Relaxed structures: FePd

In FePd, one Fe atom in 16 was replaced by Cr, Co or Pt. All runs used one cell of 32 atoms, in which the atoms and the lattice relaxed.

Cr substituting for Fe in FePd (R-3m), 1 in 16, spin-polarized, relaxed in PBE (VASP):
{"group": "R-3m", "cell": {"a": 10.904, "c": 13.045}, "sites": [["Cr", "3a", 0, 0, 0], ["Fe", "9e", 0, 0.5, 0], ["Fe", "18f", 0, 0.258, 0], ["Fe", "18h", 0.0822, 0.1643, 0.6677], ["Pd", "3b", 0, 0, 0.5], ["Pd", "9d", 0, 0.5, 0.5], ["Pd", "18g", 0, 0.249, 0.5], ["Pd", "18h", 0.0839, 0.1678, 0.1644]]}

Pt substituting for Fe in FePd (R-3m), 1 in 16, spin-polarized, relaxed in PBE (VASP):
{"group": "R-3m", "cell": {"a": 10.881, "c": 13.113}, "sites": [["Fe", "9e", 0, 0.5, 0], ["Fe", "18f", 0, 0.2521, 0], ["Fe", "18h", 0.0845, 0.1689, 0.6658], ["Pd", "3b", 0, 0, 0.5], ["Pd", "9d", 0, 0.5, 0.5], ["Pd", "18g", 0, 0.2498, 0.5], ["Pd", "18h", 0.0838, 0.1676, 0.1711], ["Pt", "3a", 0, 0, 0]]}
